Relaxed structures: Pb3Zn2S5

In Pb3Zn2S5, one S atom in 15 (site 3 of 5) was replaced by Br or Sb. All runs used one cell of 30 atoms, in which the atoms and the lattice relaxed.

Pb3Zn2S5 (Cm), relaxed in PBEsol:
{"group": "Cm", "cell": {"a": 6.867, "b": 3.965, "c": 17.595, "beta": 97.57}, "sites": [["Pb", "2a", 0.0005, 0, 0.6049], ["Pb", "2a", 0.1314, 0, 0.9975], ["Pb", "2a", 0.2621, 0, 0.3908], ["S", "2a", 0.0082, 0.5, 0.1299], ["S", "2a", 0.1372, 0.5, 0.5162], ["S", "2a", 0.2691, 0.5, 0.9116], ["S", "2a", 0.377, 0, 0.7367], ["S", "2a", 0.3999, 0.5, 0.3049], ["Zn", "2a", 0.2247, 0.5, 0.7793], ["Zn", "2a", 0.3559, 0.5, 0.1726]]}

Br substituting for S (site 3 of 5) in Pb3Zn2S5 (Cm), 1 in 15, relaxed in PBEsol:
30
Lattice="-3.4082 -5.9396 -0.387 -6.7392 -0.0362 -0.8756 3.6337 2.1453 -17.5968" pbc="T T T"
Pb -3.574 -1.829 -18.455
Pb -0.222 0.144 -18.037
Pb 3.189 2.119 -17.612
S -2.676 -3.811 -16.803
S -2.656 0.138 -16.772
S 0.71 -1.821 -16.382
Zn -2.979 -3.812 -14.531
Zn -2.972 0.127 -14.488
Zn 0.399 -1.818 -14.111
S -5.319 -3.798 -14.038
S -1.937 -1.847 -13.612
S 1.409 0.166 -13.197
Pb -4.647 -2.086 -11.644
Pb -1.292 -3.719 -11.181
Pb -0.987 0.066 -11.177
S -3.671 -3.898 -9.786
Br -3.662 0.049 -9.727
S -0.294 -1.903 -9.366
Pb -6.214 -3.862 -7.706
Pb -2.842 -2.004 -7.288
Pb 0.441 0.046 -6.881
S -5.31 -1.924 -6.051
S -1.987 0.031 -5.657
S -1.951 -3.953 -5.615
Zn -5.665 -2.005 -3.773
Zn -2.283 -0.014 -3.365
Zn -2.307 -3.963 -3.331
S -4.649 -3.971 -2.874
S -4.624 -0.013 -2.891
S -1.273 -1.975 -2.455

Br substituting for S (site 3 of 5) in Pb3Zn2S5 (Cm), 1 in 15, relaxed in r2SCAN:
30
Lattice="-3.4313 -5.9799 -0.3891 -6.7858 -0.0359 -0.8814 3.6936 2.1586 -17.9821" pbc="T T T"
Pb -3.566 -1.839 -18.809
Pb -0.191 0.146 -18.39
Pb 3.243 2.136 -17.963
S -2.661 -3.835 -17.162
S -2.639 0.144 -17.13
S 0.75 -1.832 -16.738
Zn -2.964 -3.832 -14.862
Zn -2.956 0.138 -14.818
S -5.316 -3.81 -14.374
Zn 0.436 -1.823 -14.44
S -1.909 -1.858 -13.958
S 1.451 0.174 -13.541
Pb -4.646 -2.084 -11.89
Pb -1.268 -3.763 -11.419
Pb -0.994 0.067 -11.42
S -3.669 -3.922 -10.067
Br -3.678 0.042 -9.899
S -0.264 -1.917 -9.644
Pb -6.262 -3.904 -7.795
Pb -2.866 -2.02 -7.373
Pb 0.451 0.037 -6.961
S -5.347 -1.949 -6.141
S -1.965 -3.99 -5.7
S -2 0.02 -5.743
Zn -5.699 -2.017 -3.835
Zn -2.317 -3.992 -3.388
Zn -2.297 -0.015 -3.423
S -4.651 -0.014 -2.957
S -4.674 -3.998 -2.948
S -1.274 -1.989 -2.525

Sb substituting for S (site 3 of 5) in Pb3Zn2S5 (Cm), 1 in 15, spin-polarized, relaxed in PBEsol:
30
Lattice="-3.4051 -5.953 -0.4667 -6.8103 -0.0006 -0.9253 3.5012 1.9723 -17.3631" pbc="T T T"
Pb -3.767 -2.001 -18.306
Pb -0.361 -3.984 -17.843
Pb -0.361 -0.015 -17.84
S -2.833 -3.985 -16.675
S -2.832 -0.018 -16.676
S 0.574 -2.002 -16.21
Zn -3.144 -3.982 -14.376
Zn -3.141 -0.013 -14.374
S -5.515 -3.995 -13.973
Zn 0.265 -2 -13.912
S -2.109 -1.992 -13.503
S 1.31 -0.015 -13.038
Pb -4.743 -2.091 -11.489
Pb -1.333 -3.876 -11.022
Pb -1.17 -0.003 -10.997
S -3.757 -3.981 -9.752
Sb -3.785 -0.017 -9.637
S -0.367 -1.987 -9.29
Pb -6.321 -3.937 -7.777
Pb -2.924 -2.009 -7.281
Pb 0.439 0 -6.822
S -5.386 -1.945 -6.111
S -1.968 -4.012 -5.657
S -2.057 0.008 -5.666
Zn -5.713 -1.973 -3.818
Zn -2.307 -3.972 -3.36
Zn -2.32 0.004 -3.359
S -4.677 -3.966 -2.961
S -4.683 0.003 -2.919
S -1.274 -1.98 -2.497

Sb substituting for S (site 3 of 5) in Pb3Zn2S5 (Cm), 1 in 15, spin-polarized, relaxed in r2SCAN:
30
Lattice="-3.4327 -6.0005 -0.468 -6.8658 -0.0001 -0.9316 3.5589 1.9936 -17.697" pbc="T T T"
Pb -3.771 -2.008 -18.611
Pb -0.338 -4.01 -18.145
Pb -0.34 -0.009 -18.144
S -2.829 -4.01 -16.987
S -2.826 -0.008 -16.984
S 0.608 -2.012 -16.519
Zn -3.143 -4.009 -14.659
Zn -3.141 -0.007 -14.653
S -5.529 -4.017 -14.271
Zn 0.293 -2.01 -14.192
S -2.095 -2.004 -13.804
S 1.347 -0.009 -13.336
Pb -4.762 -2.096 -11.67
Pb -1.327 -3.914 -11.202
Pb -1.174 -0.002 -11.18
S -3.771 -4.008 -9.965
Sb -3.799 -0.009 -9.807
S -0.347 -2.003 -9.499
Pb -6.378 -3.982 -7.855
Pb -2.949 -2.011 -7.373
Pb 0.462 0.002 -6.909
S -5.422 -1.958 -6.205
S -2.062 0.005 -5.753
S -1.983 -4.041 -5.743
Zn -5.755 -1.989 -3.884
Zn -2.321 -4.006 -3.42
Zn -2.337 0.003 -3.421
S -4.709 -3.999 -3.037
S -4.715 0.002 -2.992
S -1.277 -1.998 -2.571
